Crystal record: GaBiO4 (P3121)

This crystal was built from GaAsO4 (P3121) by replacing As by Bi.

How was it computed?
We optimised the atoms and lattice with plane-wave PBE in VASP, keeping the symmetry. We then ran the hybrid PBE0@PBE (GPAW) on the result. For comparison we relaxed it with the machine-learned potential SevenNet-0.

Computing times, on virtual CPUs of a shared server
Method | k-points | One run
PBE (VASP) | 4×4×2 | not given
r2SCAN (VASP) | 4×4×2 | not given
PBE0@PBE (GPAW) | 3×3×1 | 86 s on 6 CPUs
SevenNet-0 | n/a | under 1 s on 1 CPU
One run is the wall time to compute the 18-atom cell from scratch, at fixed geometry with those k-points, plus any analysis of its bands, orbitals and charges, which differs between methods.

Spin-orbit coupling is left out of the properties listed below, though the crystal holds Bi.

Where are the atoms?
The crystal is trigonal (P3121). Its primitive cell in POSCAR format:
GaBiO4
1.0
0 -4.5883 2.649
0 4.5883 2.649
-12.5377 0 0
O Ga Bi
12 3 3
Direct
0.3364 0.384 0.1221
0.616 0.9525 0.4554
0.0475 0.6636 0.7887
0.9525 0.616 0.5446
0.6636 0.0475 0.2113
0.384 0.3364 0.8779
0.3858 0.3113 0.367
0.6887 0.0745 0.7003
0.9255 0.6142 0.0337
0.0745 0.6887 0.2997
0.6142 0.9255 0.9663
0.3113 0.3858 0.633
0.4411 0 0.3333
0 0.4411 0.6667
0.5589 0.5589 0
0.4398 0 0.8333
0 0.4398 0.1667
0.5602 0.5602 0.5

What does the calculation predict?
Property | Method and value
Band gap (eV) | PBE gives 0.98, PBE0@PBE gives 3.10
Formation energy (eV/atom) | PBE gives −1.041, SevenNet-0 gives −1.049
Volume per atom (Å³) | PBE gives 16.93, SevenNet-0 gives 16.09
Bulk modulus (GPa) | SevenNet-0 gives 20
Harmonic-mean electron mass (m_e) | PBE gives 0.402

In PBE the valence edge is mainly O p; the conduction edge is mainly O p.

What is known of its stability?
At 0 K, SevenNet-0 finds a vibration that is very soft or unstable.